Relaxed structures: Fe3Co4Ni5

The amount of Ga in Fe3Co4Ni5 was varied, by putting it in place of one Ni atom (site 3 of 3) in cells of 24 and 12 atoms. In each cell the atoms and the lattice relaxed.

Ga substituting for Ni (site 3 of 3) in Fe3Co4Ni5 (Pmmm), 10% Ga, spin-polarized, relaxed in PBE:
{"group": "Fmmm", "cell": {"a": 7.013, "b": 7.229, "c": 21.235}, "sites": [["Co", "8d", 0.25, 0, 0.25], ["Co", "8e", 0.25, 0.25, 0], ["Co", "16j", 0.25, 0.25, 0.1675], ["Fe", "8c", 0, 0.25, 0.25], ["Fe", "16m", 0, 0.2451, 0.4146], ["Ga", "4a", 0, 0, 0], ["Ni", "4b", 0, 0, 0.5], ["Ni", "8i", 0, 0, 0.1664], ["Ni", "8i", 0, 0, 0.333], ["Ni", "16n", 0.2492, 0, 0.4154]]}

Ga substituting for Ni (site 3 of 3) in Fe3Co4Ni5 (Pmmm), 20% Ga, spin-polarized, relaxed in PBE:
12
Lattice="3.4667 0 0 0 3.6431 0 0 0 10.7652" pbc="T T T"
Co 1.733 0 0
Ga 0 1.822 0
Fe 0 0 1.891
Ni 1.733 1.822 1.859
Co 1.733 0 3.616
Ni 0 1.822 3.606
Fe 0 0 5.383
Co 1.733 1.822 5.383
Co 1.733 0 7.15
Ni 0 1.822 7.159
Fe 0 0 8.874
Ni 1.733 1.822 8.906
